Relaxed structures: Mg6ZnO7

Biaxial strain was applied to Mg6ZnO7 in the (10-10) plane. Positive strain is tensile. Indices refer to the conventional cell of the ordered crystal (R-3m). On the cubic axes of the simpler crystal in which Mg and Zn aren't told apart, (10-10) is of the type {211}. The atoms and the rest of the lattice relaxed, so that the only stress is the imposed one.

Mg6ZnO7 (R-3m), -0.75% biaxial strain in the (10-10) plane, relaxed in PBEsol (VASP):
{"group": "C2/m", "cell": {"a": 5.19, "b": 2.963, "c": 16.992, "beta": 95.72}, "sites": [["Mg", "4i", 0.0711, 0.5, 0.7138], ["Mg", "4i", 0.143, 0, 0.4287], ["Mg", "4i", 0.2147, 0.5, 0.1436], ["O", "2d", 0, 0.5, 0.5], ["O", "4i", 0.0719, 0, 0.2149], ["O", "4i", 0.1412, 0.5, 0.926], ["O", "4i", 0.2141, 0, 0.6425], ["Zn", "2a", 0, 0, 0]]}

Mg6ZnO7 (R-3m), -1.5% biaxial strain in the (10-10) plane, relaxed in PBEsol (VASP):
{"group": "C2/m", "cell": {"a": 5.211, "b": 2.94, "c": 16.862, "beta": 95.67}, "sites": [["Mg", "4i", 0.071, 0.5, 0.7138], ["Mg", "4i", 0.143, 0, 0.4287], ["Mg", "4i", 0.2147, 0.5, 0.1436], ["O", "2d", 0, 0.5, 0.5], ["O", "4i", 0.072, 0, 0.215], ["O", "4i", 0.1406, 0.5, 0.926], ["O", "4i", 0.214, 0, 0.6425], ["Zn", "2a", 0, 0, 0]]}

Mg6ZnO7 (R-3m), -2.25% biaxial strain in the (10-10) plane, relaxed in PBEsol (VASP):
{"group": "C2/m", "cell": {"a": 5.232, "b": 2.918, "c": 16.733, "beta": 95.66}, "sites": [["Mg", "4i", 0.0711, 0.5, 0.7138], ["Mg", "4i", 0.143, 0, 0.4287], ["Mg", "4i", 0.2144, 0.5, 0.1436], ["O", "2d", 0, 0.5, 0.5], ["O", "4i", 0.0719, 0, 0.215], ["O", "4i", 0.1404, 0.5, 0.9259], ["O", "4i", 0.2141, 0, 0.6425], ["Zn", "2a", 0, 0, 0]]}

Mg6ZnO7 (R-3m), -2.25% biaxial strain in the (10-10) plane, other dimensions held, relaxed in PBEsol (VASP):
{"group": "C2/m", "cell": {"a": 5.17, "b": 2.918, "c": 16.741, "beta": 95.91}, "sites": [["Mg", "4i", 0.0714, 0.5, 0.7137], ["Mg", "4i", 0.1429, 0, 0.4288], ["Mg", "4i", 0.2141, 0.5, 0.1437], ["O", "2d", 0, 0.5, 0.5], ["O", "4i", 0.0715, 0, 0.2151], ["O", "4i", 0.1415, 0.5, 0.9258], ["O", "4i", 0.2143, 0, 0.6425], ["Zn", "2a", 0, 0, 0]]}
